Computed properties of Mo4AlC2As (P-6m2)

Mo4AlC2As was modelled from Nb4AlC2As (P-6m2) by replacing Nb by Mo.

We optimised the atoms and lattice with plane-wave r2SCAN in our DFT code, keeping the symmetry. For comparison we relaxed it with PBEsol (our DFT code).

Computing times, on virtual CPUs of a shared AMD EPYC server
Method | k-points | One run
r2SCAN (our DFT code) | 14×14×3 | 51 s on 1 CPU
PBEsol (our DFT code) | 14×14×3 | 27 s on 1 CPU
MS2 (GPAW) | 14×14×3 | not given
HSE06 (our DFT code) | 11×11×3 | 61 s on 4 CPUs
HISS+SOC (our DFT code) | 11×11×3 | 3.7 min on 16 CPUs
One run is the wall time to compute the 8-atom cell from scratch, at fixed geometry with those k-points, plus any analysis of its bands, orbitals and charges, which differs between methods.

The formation energy's elemental references include diamond-cubic C. The resistivity is only the part that phonons cause in a perfect, ordered crystal, by the Boltzmann equation with harmonic phonons and no thermal expansion. In tests, half of 74 compounds measured 1.1 to 2 times r2SCAN's value, or 1.2 to 2.1 times PBEsol's, in part from their defects. A quarter measured more, carbides often several times as much, and a few about a third less than was computed. With a mean free path under about 3 nm a real metal's resistivity begins to saturate. That is left out, and may be why PBEsol puts titanium's and vanadium's about 25% high. The mean over directions is the inverse of the mean conductivity, and is near a polycrystal's value.

The crystal is hexagonal, P-6m2 (No. 187), with a = 3.102 Å, c = 12.827 Å. Its sites are C 2h (1/3, 2/3, 0.2563); Al 1e (2/3, 1/3, 0); As 1b (0, 0, 1/2); Mo 2i (2/3, 1/3, 0.3465), 2g (0, 0, 0.1689).

At 0 K, r2SCAN finds an imaginary vibration in a supercell of 400 atoms, which may only come from too few k-points, though PBEsol finds no imaginary vibration in a supercell of 400 atoms.

Formation energy (eV/atom): r2SCAN gives −0.130, PBEsol gives −0.172
Volume per atom (Å³): r2SCAN gives 13.36, PBEsol gives 13.11
Resistivity from phonons at 300 K (mean over directions), in μΩ cm: PBEsol gives 51.9
Bulk modulus (GPa): PBEsol gives 209

It has no band gap in r2SCAN, and the states at the Fermi level are mainly Mo d. It has none in HSE06 or HISS+SOC either.